Computed properties of Ba2SiS2Se2 (P21/m)

The starting structure is a calculated one from the Open Quantum Materials Database.

Method
The geometry is from r2SCAN (our DFT code, 500 eV cutoff) under symmetry constraints. Single-point runs followed with the hybrid HSE06 (our DFT code). Values from PBEsol (our DFT code) and the machine-learned potential PET-OMat-S follow a separate relaxation.

Computing times, on virtual CPUs of a shared AMD EPYC server
Method | k-points | One run
r2SCAN (our DFT code) | 4×4×3 | 1.9 min on 1 CPU
PBEsol (our DFT code) | 4×4×3 | 62 s on 1 CPU
SCAN (VASP) | 4×4×3 | not given
DD-RSH-CAM (VASP) | 2×2×2 | not given
HSE06 (our DFT code) | 2×2×2 | 93 s on 1 CPU
PET-OMat-S | n/a | under 1 s on 1 CPU
One run is the wall time to compute the 14-atom cell from scratch, at fixed geometry with those k-points, plus any analysis of its bands, orbitals and charges, which differs between methods. One run of DD-RSH-CAM (VASP) leaves out the run for its permittivity.

The formation energy's elemental references include the S8 molecule.

Structure
The crystal is monoclinic (P21/m). Its primitive cell in extended XYZ format, in Å:
14
Lattice="6.9279 0 -0.0341 0 6.8494 0 -2.8476 0 8.5916" pbc="T T T"
Si 4.931 5.137 1.789
Si -0.851 1.712 6.768
S -2.036 0.025 6.289
S 6.116 6.824 2.268
S 6.116 3.45 2.268
S -2.036 3.399 6.289
Se 3.069 5.137 3.105
Se 1.012 1.712 5.453
Se 1.752 5.137 8.123
Se 2.328 1.712 0.434
Ba 1.329 5.137 0.354
Ba 2.751 1.712 8.204
Ba 0.248 5.137 4.884
Ba 3.832 1.712 3.673

Stability
At 0 K, r2SCAN finds no imaginary vibration at the zone centre.

Properties
Band gap (eV): r2SCAN gives 3.20, HSE06 gives 3.69, PBEsol gives 2.62
Formation energy (eV/atom): r2SCAN gives −1.832, PBEsol gives −1.608, PET-OMat-S gives −1.559
Volume per atom (Å³): r2SCAN gives 29.07, PBEsol gives 27.62, PET-OMat-S gives 29.88
Mean static permittivity: r2SCAN gives 11.1, PBEsol gives 11.8
Bulk modulus (GPa): PBEsol gives 33, PET-OMat-S gives 27
Harmonic-mean hole mass (m_e): PBEsol gives 0.85

In r2SCAN the gap is indirect; the valence edge is mainly Se p.